Relaxed structures: TaWSSe3

One point defect at a time was put into TaWSSe3: S vacancy; Se vacancy (site 2 of 3); Se-on-W antisite. The perfect cell has 24 atoms. Its lattice was held, and the atoms relaxed.

A neutral S vacancy in TaWSSe3 (P3m1), 24-atom cell, relaxed in r2SCAN+D3(BJ) (VASP):
{"group": "P3m1", "cell": {"a": 6.68, "c": 12.811}, "sites": [["S", "3d", 0.5012, 0.0023, 0.8727], ["Se", "1a", 0, 0, 0.6302], ["Se", "1c", "2/3", "1/3", 0.1134], ["Se", "1c", "2/3", "1/3", 0.3798], ["Se", "3d", 0.0052, 0.5026, 0.6281], ["Se", "3d", 0.1667, 0.3335, 0.3788], ["Se", "3d", 0.1668, 0.3337, 0.1144], ["Ta", "1a", 0, 0, 0.2466], ["Ta", "3d", 0.501, 0.002, 0.2467], ["W", "1c", "2/3", "1/3", 0.757], ["W", "3d", 0.1646, 0.3292, 0.758]]}

A neutral S vacancy in TaWSSe3 (P3m1), 24-atom cell, relaxed in PBE+D3(BJ) (VASP):
{"group": "P3m1", "cell": {"a": 6.637, "c": 12.544}, "sites": [["S", "3d", 0.5012, 0.0024, 0.8761], ["Se", "1a", 0, 0, 0.6246], ["Se", "1c", "2/3", "1/3", 0.1098], ["Se", "1c", "2/3", "1/3", 0.3849], ["Se", "3d", 0.0056, 0.5028, 0.6239], ["Se", "3d", 0.1666, 0.3332, 0.3843], ["Se", "3d", 0.1668, 0.3336, 0.1103], ["Ta", "1a", 0, 0, 0.2472], ["Ta", "3d", 0.5004, 0.0009, 0.2475], ["W", "1c", "2/3", "1/3", 0.7569], ["W", "3d", 0.1638, 0.3275, 0.7579]]}

A neutral Se vacancy (site 2 of 3) in TaWSSe3 (P3m1), 24-atom cell, relaxed in r2SCAN+D3(BJ) (VASP):
{"group": "P3m1", "cell": {"a": 6.68, "c": 12.811}, "sites": [["S", "1a", 0, 0, 0.8737], ["S", "3d", 0.0067, 0.5034, 0.8719], ["Se", "1c", "2/3", "1/3", 0.1158], ["Se", "1c", "2/3", "1/3", 0.381], ["Se", "3d", 0.1666, 0.3333, 0.116], ["Se", "3d", 0.1667, 0.3333, 0.3809], ["Se", "3d", 0.5012, 0.0024, 0.6271], ["Ta", "1a", 0, 0, 0.2483], ["Ta", "3d", 0.5002, 0.0004, 0.2482], ["W", "1c", "2/3", "1/3", 0.7573], ["W", "3d", 0.1617, 0.3235, 0.7563]]}

A neutral Se vacancy (site 2 of 3) in TaWSSe3 (P3m1), 24-atom cell, relaxed in PBE+D3(BJ) (VASP):
{"group": "P3m1", "cell": {"a": 6.637, "c": 12.544}, "sites": [["S", "1a", 0, 0, 0.8782], ["S", "3d", 0.0074, 0.5037, 0.8751], ["Se", "1c", "2/3", "1/3", 0.1109], ["Se", "1c", "2/3", "1/3", 0.3854], ["Se", "3d", 0.1666, 0.3331, 0.1112], ["Se", "3d", 0.1667, 0.3334, 0.3855], ["Se", "3d", 0.5012, 0.0023, 0.6229], ["Ta", "1a", 0, 0, 0.2482], ["Ta", "3d", 0.5001, 0.0002, 0.2479], ["W", "1c", "2/3", "1/3", 0.7576], ["W", "3d", 0.1611, 0.3221, 0.7564]]}

A neutral Se-on-W antisite in TaWSSe3 (P3m1), 24-atom cell, relaxed in r2SCAN+D3(BJ) (VASP):
24
Lattice="6.6803 0 0 -3.3401 5.7853 0 0 0 12.811" pbc="T T T"
Se -0.01 3.855 1.438
Se 3.332 3.855 1.438
Se 1.661 0.941 1.499
Se 5.001 0.943 1.501
Ta -0.004 1.968 3.165
Ta 3.326 1.968 3.165
Ta -1.679 4.752 3.165
Ta 1.661 4.754 3.162
Se 1.661 0.94 4.834
Se 5.001 0.941 4.831
Se -0.008 3.854 4.891
Se 3.331 3.854 4.891
Se -0.125 1.893 7.982
Se 3.448 1.893 7.982
Se -1.679 4.704 7.987
Se 1.661 4.768 8.06
W 5.001 0.929 9.713
Se 1.661 1.68 9.732
W -0.097 3.794 9.694
W 3.42 3.794 9.694
S -1.679 4.739 11.154
S 1.661 4.779 11.166
S -0.165 1.913 11.266
S 3.488 1.913 11.266

A neutral Se-on-W antisite in TaWSSe3 (P3m1), 24-atom cell, relaxed in PBE+D3(BJ) (VASP):
24
Lattice="6.6373 0 0 -3.3186 5.7481 0 0 0 12.5441" pbc="T T T"
Se 1.651 0.945 1.393
Se 4.969 0.946 1.39
Se -0.009 3.824 1.376
Se 3.31 3.824 1.376
Ta -0.005 1.916 3.105
Ta 3.307 1.916 3.105
Ta -1.668 4.766 3.104
Ta 1.651 4.773 3.102
Se 1.651 0.942 4.818
Se 4.969 0.944 4.822
Se -0.008 3.824 4.831
Se 3.309 3.824 4.831
Se -0.128 1.883 7.748
Se 3.429 1.883 7.748
Se -1.668 4.697 7.781
Se 1.651 4.726 7.83
W 4.969 0.906 9.506
Se 1.651 1.642 9.527
W -0.088 3.77 9.493
W 3.389 3.77 9.493
S -1.668 4.72 10.962
S 1.651 4.738 10.979
S -0.167 1.897 11.077
S 3.468 1.897 11.077
